Relaxed structures: Ga5AlN6

The amount of O in Ga5AlN6 was varied, by putting it in place of one N atom (site 3 of 6) in cells of 36 and 12 atoms. In each cell the atoms and the lattice relaxed.

Ga5AlN6 (P3m1), relaxed in RPBE (GPAW):
{"group": "P3m1", "cell": {"a": 3.257, "c": 15.871}, "sites": [["Al", "1b", "1/3", "2/3", 0.0007], ["Ga", "1b", "1/3", "2/3", 0.332], ["Ga", "1b", "1/3", "2/3", 0.6688], ["Ga", "1c", "2/3", "1/3", 0.1633], ["Ga", "1c", "2/3", "1/3", 0.5004], ["Ga", "1c", "2/3", "1/3", 0.8371], ["N", "1b", "1/3", "2/3", 0.2053], ["N", "1b", "1/3", "2/3", 0.5421], ["N", "1b", "1/3", "2/3", 0.8798], ["N", "1c", "2/3", "1/3", 0.0362], ["N", "1c", "2/3", "1/3", 0.3737], ["N", "1c", "2/3", "1/3", 0.7105]]}

O substituting for N (site 3 of 6) in Ga5AlN6 (P3m1), 5.56% O, relaxed in PBEsol (VASP):
{"group": "P31m", "cell": {"a": 5.508, "c": 15.558}, "sites": [["Al", "3c", 0, 0.3331, 0.9999], ["Ga", "1a", 0, 0, 0.1632], ["Ga", "1a", 0, 0, 0.5065], ["Ga", "1a", 0, 0, 0.836], ["Ga", "2b", "1/3", "2/3", 0.1626], ["Ga", "2b", "1/3", "2/3", 0.5014], ["Ga", "2b", "1/3", "2/3", 0.8363], ["Ga", "3c", 0, 0.3341, 0.6696], ["Ga", "3c", 0, 0.3433, 0.3303], ["N", "1a", 0, 0, 0.0375], ["N", "1a", 0, 0, 0.7098], ["N", "2b", "1/3", "2/3", 0.037], ["N", "2b", "1/3", "2/3", 0.3747], ["N", "2b", "1/3", "2/3", 0.7103], ["N", "3c", 0, 0.333, 0.2055], ["N", "3c", 0, 0.3331, 0.8781], ["N", "3c", 0, 0.3341, 0.5424], ["O", "1a", 0, 0, 0.3748]]}

O substituting for N (site 3 of 6) in Ga5AlN6 (P3m1), 5.56% O, relaxed in RPBE (GPAW):
{"group": "P31m", "cell": {"a": 5.658, "c": 15.964}, "sites": [["Al", "3c", 0, 0.3332, 0.9997], ["Ga", "1a", 0, 0, 0.1619], ["Ga", "1a", 0, 0, 0.5062], ["Ga", "1a", 0, 0, 0.8371], ["Ga", "2b", "1/3", "2/3", 0.1617], ["Ga", "2b", "1/3", "2/3", 0.5015], ["Ga", "2b", "1/3", "2/3", 0.8374], ["Ga", "3c", 0, 0.3339, 0.6702], ["Ga", "3c", 0, 0.3426, 0.3299], ["N", "1a", 0, 0, 0.0357], ["N", "1a", 0, 0, 0.7107], ["N", "2b", "1/3", "2/3", 0.0355], ["N", "2b", "1/3", "2/3", 0.3745], ["N", "2b", "1/3", "2/3", 0.7111], ["N", "3c", 0, 0.3327, 0.2047], ["N", "3c", 0, 0.3332, 0.8796], ["N", "3c", 0, 0.3341, 0.5427], ["O", "1a", 0, 0, 0.3745]]}

O substituting for N (site 3 of 6) in Ga5AlN6 (P3m1), 16.7% O, relaxed in PBEsol (VASP):
12
Lattice="1.592 -2.7574 0 -3.184 0 0 0 0 -15.7613" pbc="T T T"
Al -1.592 -0.919 -15.727
N -1.592 -0.919 -13.822
Ga 0 -1.838 -13.19
N 0 -1.838 -11.223
Ga -1.592 -0.919 -10.604
N -1.592 -0.919 -8.628
Ga 0 -1.838 -8.016
O 0 -1.838 -6.048
Ga -1.592 -0.919 -5.129
N -1.592 -0.919 -3.116
Ga 0 -1.838 -2.486
N 0 -1.838 -0.519

O substituting for N (site 3 of 6) in Ga5AlN6 (P3m1), 16.7% O, relaxed in RPBE (GPAW):
12
Lattice="1.636 -2.8336 0 -3.272 0 0 0 0 -16.1512" pbc="T T T"
Al -1.636 -0.945 -16.117
N -1.636 -0.945 -14.19
Ga 0 -1.889 -13.532
N 0 -1.889 -11.509
Ga -1.636 -0.945 -10.869
N -1.636 -0.945 -8.835
Ga 0 -1.889 -8.204
O 0 -1.889 -6.175
Ga -1.636 -0.945 -5.263
N -1.636 -0.945 -3.199
Ga 0 -1.889 -2.538
N 0 -1.889 -0.513
